Relaxed structures: InGa3PAs3

A uniaxial stress strained InGa3PAs3 along [010]. Positive strain is tensile. Indices refer to the conventional cell of the ordered crystal (Pm). The atoms and the rest of the lattice relaxed, so that the only stress is the imposed one.

InGa3PAs3 (Pm), relaxed in PBEsol (VASP):
{"group": "Pm", "cell": {"a": 7.001, "b": 4.033, "c": 7.013, "beta": 109.46}, "sites": [["As", "1a", 0.3892, 0, 0.1306], ["As", "1b", 0.375, 0.5, 0.6252], ["As", "1b", 0.8653, 0.5, 0.1361], ["Ga", "1a", 0.5077, 0, 0.5028], ["Ga", "1b", 0.4997, 0.5, 0.9994], ["Ga", "1b", 0.9952, 0.5, 0.5043], ["In", "1a", 0.9978, 0, 0.9917], ["P", "1a", 0.8701, 0, 0.61]]}

InGa3PAs3 (Pm), -0.75% uniaxial strain along [010], relaxed in PBEsol (VASP):
{"group": "Pm", "cell": {"a": 7.017, "b": 4.003, "c": 7.029, "beta": 109.63}, "sites": [["As", "1a", 0.3889, 0, 0.1309], ["As", "1b", 0.3747, 0.5, 0.6254], ["As", "1b", 0.865, 0.5, 0.1364], ["Ga", "1a", 0.5079, 0, 0.5026], ["Ga", "1b", 0.5, 0.5, 0.9991], ["Ga", "1b", 0.9953, 0.5, 0.504], ["In", "1a", 0.9983, 0, 0.9914], ["P", "1a", 0.8699, 0, 0.6102]]}

InGa3PAs3 (Pm), -1.5% uniaxial strain along [010], relaxed in PBEsol (VASP):
{"group": "Pm", "cell": {"a": 7.033, "b": 3.973, "c": 7.046, "beta": 109.79}, "sites": [["As", "1a", 0.3888, 0, 0.1313], ["As", "1b", 0.3744, 0.5, 0.6257], ["As", "1b", 0.8648, 0.5, 0.1367], ["Ga", "1a", 0.508, 0, 0.5025], ["Ga", "1b", 0.5004, 0.5, 0.9989], ["Ga", "1b", 0.9954, 0.5, 0.5037], ["In", "1a", 0.9988, 0, 0.9908], ["P", "1a", 0.8695, 0, 0.6104]]}

InGa3PAs3 (Pm), -2.25% uniaxial strain along [010], relaxed in PBEsol (VASP):
{"group": "Pm", "cell": {"a": 7.049, "b": 3.942, "c": 7.062, "beta": 109.96}, "sites": [["As", "1a", 0.3885, 0, 0.1317], ["As", "1b", 0.3741, 0.5, 0.6259], ["As", "1b", 0.8645, 0.5, 0.137], ["Ga", "1a", 0.5082, 0, 0.5023], ["Ga", "1b", 0.5007, 0.5, 0.9986], ["Ga", "1b", 0.9956, 0.5, 0.5034], ["In", "1a", 0.9992, 0, 0.9904], ["P", "1a", 0.8692, 0, 0.6106]]}

InGa3PAs3 (Pm), -2.25% uniaxial strain along [010], other dimensions held, relaxed in PBEsol (VASP):
{"group": "Pm", "cell": {"a": 7.001, "b": 3.942, "c": 7.013, "beta": 109.46}, "sites": [["As", "1a", 0.3887, 0, 0.1321], ["As", "1b", 0.3739, 0.5, 0.6261], ["As", "1b", 0.8644, 0.5, 0.1369], ["Ga", "1a", 0.5082, 0, 0.5027], ["Ga", "1b", 0.5006, 0.5, 0.9987], ["Ga", "1b", 0.9957, 0.5, 0.5032], ["In", "1a", 0.9994, 0, 0.9901], ["P", "1a", 0.8692, 0, 0.6102]]}
